TiSiN2O (P21)

This crystal was modelled from GeSiN2O (P21; itself made from Si2N2O by substitution) by replacing Ge by Ti.

PBE: plane-wave DFT (VASP), gave the structure
G0W0@PBE: many-body GW (VASP), at the PBE geometry
SevenNet-l3i5: machine-learned potential, relaxed for itself
r2SCAN+D3(BJ)-ATM: meta-GGA DFT (our DFT code), relaxed for itself

Computing times, on virtual CPUs of a shared Intel Xeon (Granite Rapids) server
Method | k-points | One run
PBE (VASP) | 5×5×5 | not given
r2SCAN+D3(BJ)-ATM (our DFT code) | 5×5×5 | 57 s on 1 CPU
HSE06 (VASP) | 3×3×3 | not given
G0W0@PBE (VASP) | 2×2×2 | not given
SevenNet-l3i5 | n/a | under 1 s on 1 CPU
One run is the wall time to compute the 10-atom cell from scratch, at fixed geometry with those k-points, plus any analysis of its bands, orbitals and charges, which differs between methods.

The G0W0@PBE gap is rough, as its k-mesh is coarse.

Property | Method and value
Band gap (eV) | PBE gives 2.39, G0W0@PBE gives 4.16, r2SCAN+D3(BJ)-ATM gives 2.89
Formation energy (eV/atom) | PBE gives −1.707, SevenNet-l3i5 gives −1.751, r2SCAN+D3(BJ)-ATM gives −1.904
Volume per atom (Å³) | PBE gives 14.39, SevenNet-l3i5 gives 14.41, r2SCAN+D3(BJ)-ATM gives 13.90
Mean static permittivity | PBE gives 9.2
Bulk modulus (GPa) | PBE gives 108, SevenNet-l3i5 gives 112
Long-wavelength refractive index | PBE gives 2.19

In PBE the valence edge is mainly N p and O p; the conduction edge is mainly Ti d.

At 0 K, PBE finds no imaginary vibration at the zone centre.

The crystal is monoclinic, P21 (No. 4), with a = 5.623 Å, b = 5.069 Å, c = 5.691 Å, β = 117.5°. Its sites are N 2a (0.644, 0.896, 0.091), 2a (0.887, 0.376, 0.328); O 2a (0.220, 0.771, 0.184); Si 2a (0.661, 0.231, 0.030); Ti 2a (0.016, 0.232, 0.680). Ti has 3 N at 1.89 to 1.94 and 1 O at 1.83 Å; Si has 3 N at 1.74 to 1.75 and 1 O at 1.65 Å.